Relaxed structures: NiSi

Biaxial strain was applied to NiSi in the (001) plane. Positive strain is tensile. The atoms and the rest of the lattice relaxed, so that the only stress is the imposed one.

NiSi (Pnma), +0.8% biaxial strain in the (001) plane, relaxed in PBE (VASP):
{"group": "Pnma", "cell": {"a": 5.231, "b": 3.377, "c": 5.576}, "sites": [["Ni", "4c", 0.008, 0.25, 0.8123], ["Si", "4c", 0.1793, 0.25, 0.4155]]}

NiSi (Pnma), +1.6% biaxial strain in the (001) plane, relaxed in PBE (VASP):
{"group": "Pnma", "cell": {"a": 5.273, "b": 3.404, "c": 5.53}, "sites": [["Ni", "4c", 0.0079, 0.25, 0.8128], ["Si", "4c", 0.1793, 0.25, 0.4138]]}

NiSi (Pnma), +2.4% biaxial strain in the (001) plane, relaxed in PBE (VASP):
{"group": "Pnma", "cell": {"a": 5.314, "b": 3.431, "c": 5.485}, "sites": [["Ni", "4c", 0.0077, 0.25, 0.8132], ["Si", "4c", 0.1793, 0.25, 0.4122]]}

NiSi (Pnma), +2.4% biaxial strain in the (001) plane, other dimensions held, relaxed in PBE (VASP):
{"group": "Pnma", "cell": {"a": 5.314, "b": 3.431, "c": 5.623}, "sites": [["Ni", "4c", 0.0063, 0.25, 0.8109], ["Si", "4c", 0.1809, 0.25, 0.4154]]}
